Computed properties of CaHg2Zn2S5 (R3m)

CaHg2Zn2S5 was modelled from MgHg2Zn2S5 (R3m; itself made from ZnS by substitution) by replacing Mg by Ca.

How was it computed?
r2SCAN: meta-GGA DFT (our DFT code), gave the structure
HSE06: hybrid DFT (our DFT code), at the r2SCAN geometry
PBEsol: plane-wave DFT (our DFT code), relaxed for itself

Computing times, on virtual CPUs of a shared AMD EPYC server
Method | k-points | One run
r2SCAN (our DFT code) | 7×7×7 | 2.3 min on 1 CPU
PBEsol (our DFT code) | 7×7×7 | 87 s on 1 CPU
MGGAC (VASP) | 7×7×7 | not given
mBJ (VASP) | 7×7×7 | not given
HSE06 (our DFT code) | 4×4×4 | 76 s on 2 CPUs
DSH (our DFT code) | 4×4×4 | 1.8 min on 2 CPUs
One run is the wall time to compute the 10-atom cell from scratch, at fixed geometry with those k-points, plus any analysis of its bands, orbitals and charges, which differs between methods. One run of DSH (our DFT code) leaves out the run for its permittivity.

A machine-learned potential finds that this structure, once disturbed, distorts and gains at least 34 meV per atom. Spin-orbit coupling is left out of the properties listed below, though the crystal holds Hg. The formation energy's elemental references include the S8 molecule.

What does the calculation predict?
Method | Band gap (eV) | Formation energy (eV/atom) | Volume per atom (Å³) | Harmonic-mean electron mass (m_e)
r2SCAN | 1.11 | −0.859 | 24.13 | 0.157
HSE06 | 1.70 | n/a | n/a | n/a
PBEsol | 0.69 | −0.732 | 23.56 | 0.117

In r2SCAN the gap is direct; the valence edge is mainly S p; the conduction edge is mainly Hg s and S s. mBJ in the program VASP disagrees on the harmonic-mean electron mass, giving 0.276 m_e. The hybrid DSH in our DFT code disagrees on the band gap, giving 2.16 eV.

What is known of its stability?
At 0 K, PBEsol finds a vibration that is very soft or unstable.

Where are the atoms?
The crystal is trigonal (R3m). Its primitive cell in POSCAR format:
CaHg2Zn2S5
1.0
-4.0511 0 0
2.0255 -3.5083 0
2.0255 1.1694 16.9807
Ca S Zn Hg
1 5 2 2
Direct
0.7303 0.8652 0.5955
0.6446 0.3223 0.9668
0.8372 0.9186 0.7558
0.0174 0.5087 0.5261
0.5668 0.7834 0.3502
0.0945 0.0473 0.1418
0.9265 0.4632 0.3897
0.0036 0.0018 0.0054
0.5452 0.2726 0.8178
0.4672 0.7336 0.2009